Computed properties of TaNbMo2P4 (Pmn21)

This crystal was modelled from NbMoP2 (Imm2; itself made from MoP by substitution) by making a 2 + 2 superlattice of Nb and Ta (100) planes ({11-20} on the underlying hexagonal axes).

Method
r2SCAN: meta-GGA DFT (VASP), gave the structure
PBEsol: plane-wave DFT (VASP), relaxed for itself
PET-OMat-S: machine-learned potential, relaxed for itself

Computing times, on virtual CPUs of a shared server
Method | k-points | One run
r2SCAN (VASP) | 6×5×5 | not given
r2SCAN (GPAW) | 6×5×5 | 18 min on 8 CPUs
PBEsol (VASP) | 6×5×5 | not given
SCAN (VASP) | 6×5×5 | not given
PET-OMat-S | n/a | under 1 s on 1 CPU
One run is the wall time to compute the 16-atom cell from scratch, at fixed geometry with those k-points, plus any analysis of its bands, orbitals and charges, which differs between methods.

The density of states is a broadened average over interpolated bands, and can be 20% or more from the value at the Fermi level itself. The formation energy's elemental references include orthorhombic P. The k-mesh alone can make changes of about 3% in the density of states, so its trend here is hardly resolved.

Structure
The crystal is orthorhombic, Pmn21 (No. 31), with a = 6.494 Å, b = 6.563 Å, c = 5.682 Å. Its sites are P 4b (0.253, 0.375, 0.167), 4b (0.247, 0.125, 0.666); Ta 2a (0, 0.625, 0.002); Nb 2a (0, 0.125, 0.001); Mo 2a (0, 0.375, 0.499), 2a (0, 0.875, 0.498).

Properties
Property | Method and value
Formation energy (eV/atom) | r2SCAN gives −0.860, PBEsol gives −0.893, PET-OMat-S gives −0.786
Volume per atom (Å³) | r2SCAN gives 15.14, PBEsol gives 14.81, PET-OMat-S gives 15.28
Bulk modulus (GPa) | PET-OMat-S gives 194
Density of states within 0.4 eV of E_F (states/eV per atom) | r2SCAN gives 0.40, PBEsol gives 0.40

It has no band gap in r2SCAN.

Stability
At 0 K, PET-OMat-S finds no imaginary vibration at the zone centre.